Relaxed structures: La2Pt2SiGe3

A uniaxial stress strained La2Pt2SiGe3 along [001]. Positive strain is tensile. Indices refer to the conventional cell of the ordered crystal (Amm2). The atoms and the rest of the lattice relaxed, so that the only stress is the imposed one.

La2Pt2SiGe3 (Amm2), -3% uniaxial strain along [001], relaxed in r2SCAN (VASP):
{"group": "Amm2", "cell": {"a": 4.429, "b": 4.477, "c": 16.649}, "sites": [["Ge", "2a", 0, 0, 0.2498], ["Ge", "2a", 0, 0, 0.533], ["Ge", "2b", 0.5, 0, 0.751], ["La", "2a", 0, 0, 0.8923], ["La", "2b", 0.5, 0, 0.1072], ["Pt", "2a", 0, 0, 0.6801], ["Pt", "2b", 0.5, 0, 0.3226], ["Si", "2b", 0.5, 0, 0.464]]}

La2Pt2SiGe3 (Amm2), -3% uniaxial strain along [001], relaxed in PBEsol (VASP):
{"group": "Amm2", "cell": {"a": 4.403, "b": 4.425, "c": 16.549}, "sites": [["Ge", "2a", 0, 0, 0.2499], ["Ge", "2a", 0, 0, 0.5326], ["Ge", "2b", 0.5, 0, 0.751], ["La", "2a", 0, 0, 0.8924], ["La", "2b", 0.5, 0, 0.107], ["Pt", "2a", 0, 0, 0.6794], ["Pt", "2b", 0.5, 0, 0.3231], ["Si", "2b", 0.5, 0, 0.4645]]}

La2Pt2SiGe3 (Amm2), -1.5% uniaxial strain along [001], relaxed in r2SCAN (VASP):
{"group": "Amm2", "cell": {"a": 4.409, "b": 4.45, "c": 16.906}, "sites": [["Ge", "2a", 0, 0, 0.2499], ["Ge", "2a", 0, 0, 0.5333], ["Ge", "2b", 0.5, 0, 0.7509], ["La", "2a", 0, 0, 0.8923], ["La", "2b", 0.5, 0, 0.1072], ["Pt", "2a", 0, 0, 0.6791], ["Pt", "2b", 0.5, 0, 0.3236], ["Si", "2b", 0.5, 0, 0.4636]]}

La2Pt2SiGe3 (Amm2), -1.5% uniaxial strain along [001], relaxed in PBEsol (VASP):
{"group": "Amm2", "cell": {"a": 4.381, "b": 4.397, "c": 16.805}, "sites": [["Ge", "2a", 0, 0, 0.25], ["Ge", "2a", 0, 0, 0.533], ["Ge", "2b", 0.5, 0, 0.7509], ["La", "2a", 0, 0, 0.8925], ["La", "2b", 0.5, 0, 0.1071], ["Pt", "2a", 0, 0, 0.6783], ["Pt", "2b", 0.5, 0, 0.3242], ["Si", "2b", 0.5, 0, 0.4641]]}

La2Pt2SiGe3 (Amm2), +1.5% uniaxial strain along [001], relaxed in r2SCAN (VASP):
{"group": "Amm2", "cell": {"a": 4.358, "b": 4.403, "c": 17.421}, "sites": [["Ge", "2a", 0, 0, 0.25], ["Ge", "2a", 0, 0, 0.5341], ["Ge", "2b", 0.5, 0, 0.7508], ["La", "2a", 0, 0, 0.8929], ["La", "2b", 0.5, 0, 0.1068], ["Pt", "2a", 0, 0, 0.6772], ["Pt", "2b", 0.5, 0, 0.3256], ["Si", "2b", 0.5, 0, 0.4626]]}

La2Pt2SiGe3 (Amm2), +1.5% uniaxial strain along [001], relaxed in PBEsol (VASP):
{"group": "Amm2", "cell": {"a": 4.333, "b": 4.345, "c": 17.317}, "sites": [["Ge", "2a", 0, 0, 0.2503], ["Ge", "2a", 0, 0, 0.5337], ["Ge", "2b", 0.5, 0, 0.7506], ["La", "2a", 0, 0, 0.893], ["La", "2b", 0.5, 0, 0.1066], ["Pt", "2a", 0, 0, 0.6763], ["Pt", "2b", 0.5, 0, 0.3263], ["Si", "2b", 0.5, 0, 0.4632]]}

La2Pt2SiGe3 (Amm2), +3% uniaxial strain along [001], relaxed in r2SCAN (VASP):
{"group": "Amm2", "cell": {"a": 4.331, "b": 4.38, "c": 17.679}, "sites": [["Ge", "2a", 0, 0, 0.7508], ["Ge", "2b", 0.5, 0, 0.2501], ["Ge", "2b", 0.5, 0, 0.5344], ["La", "2a", 0, 0, 0.1063], ["La", "2b", 0.5, 0, 0.8934], ["Pt", "2a", 0, 0, 0.3267], ["Pt", "2b", 0.5, 0, 0.6762], ["Si", "2a", 0, 0, 0.4622]]}

La2Pt2SiGe3 (Amm2), +3% uniaxial strain along [001], relaxed in PBEsol (VASP):
{"group": "Amm2", "cell": {"a": 4.308, "b": 4.318, "c": 17.573}, "sites": [["Ge", "2a", 0, 0, 0.2505], ["Ge", "2a", 0, 0, 0.5341], ["Ge", "2b", 0.5, 0, 0.7504], ["La", "2a", 0, 0, 0.8935], ["La", "2b", 0.5, 0, 0.1061], ["Pt", "2a", 0, 0, 0.6752], ["Pt", "2b", 0.5, 0, 0.3275], ["Si", "2b", 0.5, 0, 0.4628]]}

La2Pt2SiGe3 (Amm2), +3% uniaxial strain along [001], other dimensions held, relaxed in r2SCAN (VASP):
{"group": "Amm2", "cell": {"a": 4.384, "b": 4.426, "c": 17.679}, "sites": [["Ge", "2a", 0, 0, 0.2502], ["Ge", "2a", 0, 0, 0.5346], ["Ge", "2b", 0.5, 0, 0.7507], ["La", "2a", 0, 0, 0.8925], ["La", "2b", 0.5, 0, 0.1072], ["Pt", "2a", 0, 0, 0.6772], ["Pt", "2b", 0.5, 0, 0.3258], ["Si", "2b", 0.5, 0, 0.4619]]}

La2Pt2SiGe3 (Amm2), +3% uniaxial strain along [001], other dimensions held, relaxed in PBEsol (VASP):
{"group": "Amm2", "cell": {"a": 4.358, "b": 4.371, "c": 17.573}, "sites": [["Ge", "2a", 0, 0, 0.2504], ["Ge", "2a", 0, 0, 0.5343], ["Ge", "2b", 0.5, 0, 0.7505], ["La", "2a", 0, 0, 0.8926], ["La", "2b", 0.5, 0, 0.107], ["Pt", "2a", 0, 0, 0.6762], ["Pt", "2b", 0.5, 0, 0.3265], ["Si", "2b", 0.5, 0, 0.4625]]}
